Crystal record: ScInSe2O8 (P-3m1)

This crystal was built from ScTlS2O8 (P-3m1) by replacing S by Se, then replacing Tl by In.

r2SCAN: meta-GGA DFT (VASP), gave the structure
HSE06: hybrid DFT (VASP), at the r2SCAN geometry
PBEsol: plane-wave DFT (VASP), relaxed for itself

Computing times, on virtual CPUs of a shared Intel Xeon server
Method | k-points | One run
r2SCAN (VASP) | 6×6×3 | 4.3 min on 1 CPU
PBEsol (VASP) | 6×6×3 | 2 min on 1 CPU
MS2 (VASP) | 6×6×3 | 79 s on 6 CPUs
mTASK (VASP) | 6×6×3 | 21 min on 1 CPU
DD-RSH-CAM (VASP) | 3×3×2 | 3.3 min on 12 CPUs
HSE06 (VASP) | 3×3×2 | 3 min on 12 CPUs
HSE06+BSE (VASP) | 5×5×3 | 9.6 min on 16 CPUs
One run is the wall time to compute the 12-atom cell from scratch, at fixed geometry with those k-points, plus any analysis of its bands, orbitals and charges, which differs between methods. One run of DD-RSH-CAM (VASP) leaves out the run for its permittivity. Semilocal runs correct the energies, forces and stresses of HSE06 (VASP) for a coarse k-mesh, and a single run's time leaves them out. The time of a method with +BSE in its name includes its semilocal bands and screening, but not the run whose gap it borrows.

A machine-learned potential finds that this structure, once disturbed, distorts and gains at least 25 meV per atom. Optical values are for the mean permittivity over polarisations, from direct transitions, broadened by 0.1 eV or more, and lack excitons, local fields and phonons. They have a k-mesh of their own (8×8×4), which can leave them a few per cent off. For HSE06 they come from the transitions of r2SCAN, all moved by the difference between the direct gaps, which can jump by a few tenths of an eV where that gap changes its k-point or its bands. The onset of absorption is not the band gap. In tests on known crystals, it was typically 23% too low in PBEsol and 8% too low in r2SCAN, but 9% too high with the hybrid HSE06. In tests on transparent crystals, the index at 589 nm was typically 11% too high in PBEsol and 6% too high in r2SCAN, and 3 or 4% off with the hybrid HSE06. The HSE06 k-mesh is coarse, which can put its gap about 0.05 eV off. A review of the runs doubts the onset of strong absorption (10 per μm) from HSE06+BSE (VASP), as the result may have an error that comes from the set-up or the analysis.

Property | r2SCAN | HSE06 | PBEsol
Band gap (eV) | 3.14 | 3.99 | 2.51
Formation energy (eV/atom) | −1.407 | n/a | −1.330
Volume per atom (Å³) | 17.13 | n/a | 16.97
Onset of strong absorption (10 per μm), in eV | 4.25 | 5.07 | 4.18
Reflectance at 589 nm (%) | 9.6 | 8.3 | 11.9
Refractive index at 589 nm | 1.90 | 1.81 | 2.06

In r2SCAN the gap is indirect; the valence edge is mainly In s and O p. The hybrid DD-RSH-CAM in the program VASP disagrees on the band gap, giving 5.44 eV. Excitons were added by the Bethe-Salpeter equation (HSE06+BSE, in VASP), on PBEsol bands moved rigidly to the gap of HSE06. In tests, such excitons' binding energies lay up to 35% above those of published calculations. The ions are held still. In a polar crystal their screening weakens the real binding, at times severalfold if it is well under 1 eV. The equation's k-mesh and limited bands can put its refractive index 5% off, or 10% near the absorption edge. HSE06's gap is often 1 to 3 eV too narrow in a wide-gap crystal, and about 1 eV in a thin film, which puts the excitons too low by as much, and an index up to 15% too high. In HSE06+BSE, the lowest direct exciton's binding energy is 0.89 eV, the lowest bright exciton's energy is 3.31 eV and the mean refractive index at 589 nm is 2.05. The binding energy counts from the smallest direct gap, and that exciton is bright.

At 0 K, PBEsol finds it unstable, with imaginary vibration at the zone centre (down to 90i cm⁻¹).

The crystal is trigonal (P-3m1). Its primitive cell in POSCAR format:
ScInSe2O8
1.0
5.5215 0 0
-2.7607 4.7818 0
0 0 7.786
O Se Sc In
8 2 1 1
Direct
0.3333 0.6667 0.0538
0.6667 0.3333 0.9462
0.1714 0.8286 0.3358
0.8286 0.1714 0.6642
0.1714 0.3429 0.3358
0.8286 0.6571 0.6642
0.6571 0.8286 0.3358
0.3429 0.1714 0.6642
0.3333 0.6667 0.2618
0.6667 0.3333 0.7382
0 0 0.5
0 0 0